Crystal record: BaLiMg2 (P4/mmm)

This crystal was built from BaMg (Pmma) by replacing 50% of the Ba by Sr in an ordered pattern, then replacing Sr by Li.

How was it computed?
The geometry is from PBEsol (our DFT code, 420 eV cutoff) under symmetry constraints. Values from the hybrid HSE06 (our DFT code), MS0 (VASP) and r2SCAN (VASP) follow a separate relaxation.

Computing times, on virtual CPUs of a shared AMD EPYC server
Method | k-points | One run
PBEsol (our DFT code) | 6×6×9 | 40 s on 1 CPU
MS0 (VASP) | 6×6×9 | not given
r2SCAN (VASP) | 6×6×9 | not given
HSE06 (our DFT code) | 5×5×7 | 25 s on 2 CPUs
One run is the wall time to compute the 4-atom cell from scratch, at fixed geometry with those k-points, plus any analysis of its bands, orbitals and charges, which differs between methods.

A machine-learned potential finds that this structure, once disturbed, distorts and gains at least 109 meV per atom. The Fermi velocity is from interpolated bands, which at times puts it 10 to 20% too low. HSE06 tends to make a metal's bands too wide and its moments too large, so a GGA is often nearer to measurement. MS0 is the first meta-GGA “made simple”. The density of states is a broadened average over interpolated bands, and can be 20% or more from the value at the Fermi level itself.

What does the calculation predict?
Property | PBEsol | HSE06 | MS0 | r2SCAN
Formation energy (eV/atom) | 0.135 | 0.171 | 0.177 | 0.190
Volume per atom (Å³) | 31.45 | 34.01 | 32.82 | 33.15
Density of states at E_F (states/eV per atom) | 1.00 | 0.93 | 1.02 | 0.96
Highest phonon at Γ (cm⁻¹) | 202 | 189 | n/a | n/a
Mean Fermi velocity (10⁵ m/s) | 3.9 | 4.0 | 3.9 | 4.0

It has no band gap in PBEsol. It has none in HSE06 either. The machine-learned potential MACE-MPA-0 has no result, as it relaxes the crystal to another structure.

What is known of its stability?
At 0 K, PBEsol finds it unstable, with imaginary vibration at the zone centre (down to 72i cm⁻¹). In PBEsol it is unstable against its elements.

Where are the atoms?
The crystal is tetragonal (P4/mmm). Its primitive cell in extended XYZ format, in Å:
4
Lattice="2.9223 -4.1327 2.9223 2.9223 4.1327 2.9223 -2.6044 0 2.6044" pbc="T T T"
Mg 1.461 -2.066 1.461
Mg 1.461 2.066 1.461
Li 1.62 0 4.224
Ba -1.302 0 1.302